Computed properties of Ti2TaAlRu4 (P4/mmm)

This crystal was modelled from Ti2TaNbRu4 (P4/mmm; itself made from NbRu by substitution) by replacing Nb by Al.

Method
The geometry is from r2SCAN (VASP, 450 eV cutoff) under symmetry constraints. Values from PBE (VASP) and the machine-learned potential PET-OMat-S follow a separate relaxation.

Computing times, on virtual CPUs of a shared server
Method | k-points | One run
r2SCAN (VASP) | 8×8×6 | not given
r2SCAN (GPAW) | 8×8×6 | 3.1 min on 8 CPUs
PBE (VASP) | 8×8×6 | not given
PET-OMat-S | n/a | under 1 s on 1 CPU
One run is the wall time to compute the 8-atom cell from scratch, at fixed geometry with those k-points, plus any analysis of its bands, orbitals and charges, which differs between methods.

The density of states is a broadened average over interpolated bands, and can be 20% or more from the value at the Fermi level itself.

Structure
The crystal is tetragonal (P4/mmm). Its primitive cell in extended XYZ format, in Å:
8
Lattice="3.0808 0 3.0808 3.0808 0 -3.0808 0 6.1281 0" pbc="T T T"
Ti 0 0 0
Ti 0 3.064 0
Al 3.081 3.064 0
Ru 1.54 4.591 1.54
Ru 1.54 4.591 -1.54
Ru 1.54 1.537 1.54
Ru 1.54 1.537 -1.54
Ta 3.081 0 0

Properties
Method | Formation energy (eV/atom) | Volume per atom (Å³) | Bulk modulus (GPa) | Density of states at E_F (states/eV per atom)
r2SCAN | −0.831 | 14.54 | n/a | 0.15
PBE | −0.729 | 14.72 | n/a | 0.19
PET-OMat-S | −0.720 | 14.74 | 211 | n/a

It has no band gap in r2SCAN, and the states at the Fermi level are mainly Ti d and Ru d.

Stability
At 0 K, PET-OMat-S finds no imaginary vibration in a supercell of 64 atoms.